Relaxed structures: Ba2SmCu3O7

The amount of Li in Ba2SmCu3O7 was varied, by putting it in place of one Cu atom (5-fold site) in cells of 52 and 26 atoms. In each cell the atoms and the lattice relaxed.

Li substituting for Cu (5-fold site) in Ba2SmCu3O7 (Pmmm), 16.7% Li, spin-polarized, relaxed in PBEsol:
26
Lattice="3.7872 -3.8661 0 3.7872 3.8661 0 -3.7872 0 11.5821" pbc="T T T"
O 3.787 -1.933 0.006
Cu 0 0 0.023
O 3.787 1.933 0.006
O 3.787 0 1.844
O 0 0 1.874
Ba 1.894 -1.933 2.074
Ba 1.894 1.933 2.074
Cu 0 0 4.037
Cu 3.787 0 4.052
O 3.787 -1.934 4.327
O 1.892 0 4.327
O 5.682 0 4.327
O 3.787 1.934 4.327
Sm 1.894 -1.933 5.807
Sm 1.894 1.933 5.807
O 0 -2.02 7.226
O -1.947 0 7.221
O 1.947 0 7.221
O 0 2.02 7.226
Cu 3.787 0 7.338
Li 0 0 7.789
Ba 1.894 -1.933 9.483
Ba 1.894 1.933 9.483
O 0 0 9.729
O 3.787 0 9.78
Cu 0 0 11.578
